Relaxed structures: TaW2N3

The amount of O in TaW2N3 was varied, by putting it in place of one N atom (site 3 of 4) in cells of 36 and 12 atoms. In each cell the atoms and the lattice relaxed.

TaW2N3 (P-6m2), relaxed in PBEsol (VASP):
{"group": "P-6m2", "cell": {"a": 2.877, "c": 17.214}, "sites": [["N", "1e", "2/3", "1/3", 0], ["N", "1f", "2/3", "1/3", 0.5], ["N", "2i", "2/3", "1/3", 0.1677], ["N", "2i", "2/3", "1/3", 0.331], ["Ta", "2g", 0, 0, 0.0841], ["W", "2g", 0, 0, 0.251], ["W", "2g", 0, 0, 0.417]]}

TaW2N3 (P-6m2), relaxed in r2SCAN (VASP):
{"group": "P-6m2", "cell": {"a": 2.891, "c": 17.312}, "sites": [["N", "1e", "2/3", "1/3", 0], ["N", "1f", "2/3", "1/3", 0.5], ["N", "2i", "2/3", "1/3", 0.1677], ["N", "2i", "2/3", "1/3", 0.3308], ["Ta", "2g", 0, 0, 0.084], ["W", "2g", 0, 0, 0.2509], ["W", "2g", 0, 0, 0.4171]]}

O substituting for N (site 3 of 4) in TaW2N3 (P-6m2), 5.56% O, relaxed in PBEsol (VASP):
{"group": "P31m", "cell": {"a": 4.988, "c": 17.336}, "sites": [["N", "1a", 0, 0, 0.1635], ["N", "1a", 0, 0, 0.4974], ["N", "1a", 0, 0, 0.6683], ["N", "1a", 0, 0, 0.8315], ["N", "1a", 0, 0, 0.9989], ["N", "2b", "1/3", "2/3", 0.1664], ["N", "2b", "1/3", "2/3", 0.3344], ["N", "2b", "1/3", "2/3", 0.5074], ["N", "2b", "1/3", "2/3", 0.6703], ["N", "2b", "1/3", "2/3", 0.8322], ["N", "2b", "1/3", "2/3", 0.9988], ["O", "1a", 0, 0, 0.3129], ["Ta", "3c", 0, 0.3325, 0.0823], ["Ta", "3c", 0, 0.3332, 0.9153], ["W", "3c", 0, 0.3258, 0.5853], ["W", "3c", 0, 0.3349, 0.7497], ["W", "3c", 0, 0.3461, 0.2483], ["W", "3c", 0, 0.3578, 0.4219]]}

O substituting for N (site 3 of 4) in TaW2N3 (P-6m2), 16.7% O, relaxed in PBEsol (VASP):
12
Lattice="2.8698 0 0 -1.4349 2.4853 0 0 0 19.1566" pbc="T T T"
Ta 0 0 1.216
N 1.435 0.828 2.671
W 0 0 4.081
O 1.435 0.828 5.288
W 0 0 8.958
N 1.435 0.828 10.334
W 0 0 11.741
N 1.435 0.828 13.185
W 0 0 14.6
N 1.435 0.828 16.029
Ta 0 0 17.476
N 1.435 0.828 18.939

O substituting for N (site 3 of 4) in TaW2N3 (P-6m2), 16.7% O, relaxed in r2SCAN (VASP):
12
Lattice="2.8823 0 0 -1.4411 2.4961 0 0 0 19.2876" pbc="T T T"
Ta 0 0 1.219
N 1.441 0.832 2.682
W 0 0 4.101
O 1.441 0.832 5.307
W 0 0 9.026
N 1.441 0.832 10.421
W 0 0 11.829
N 1.441 0.832 13.282
W 0 0 14.703
N 1.441 0.832 16.14
Ta 0 0 17.594
N 1.441 0.832 19.065
